Crystal record: WCr2P3 (R32)

This crystal was derived from WMo2P3 (R32; itself made from MoP by substitution) by replacing Mo by Cr.

The geometry is from PBE (VASP, 500 eV cutoff) under symmetry constraints. Values from the machine-learned potential PET-OMat-S follow a separate relaxation.

Computing times, on virtual CPUs of a shared server
Method | k-points | One run
PBE (VASP) | 6×6×6 | 1.8 min on 2 CPUs
PET-OMat-S | n/a | under 1 s on 1 CPU
One run is the wall time to compute the 12-atom cell from scratch, at fixed geometry with those k-points, plus any analysis of its bands, orbitals and charges, which differs between methods.

The density of states is a broadened average over interpolated bands, and can be 20% or more from the value at the Fermi level itself. The properties listed below are for a state with no moment on Cr. The formation energy's elemental references include orthorhombic P.

Property | PBE | PET-OMat-S
Formation energy (eV/atom) | −0.478 | −0.464
Volume per atom (Å³) | 13.13 | 13.10
Bulk modulus (GPa) | n/a | 203
Density of states within 0.4 eV of E_F (states/eV per atom) | 0.58 | n/a

It has no band gap in PBE, and the states at the Fermi level are mainly Cr d.

At 0 K, PET-OMat-S finds no imaginary vibration in a supercell of 48 atoms.

The crystal is trigonal, R32 (No. 155, hexagonal axes), with a = 5.443 Å, c = 18.429 Å. Its sites are P 18f (0.0098, 0.3418, 0.0797); Cr 3b (0, 0, 1/2), 6c (0, 0, 0.3329), 3a (0, 0, 0); W 6c (0, 0, 0.1670).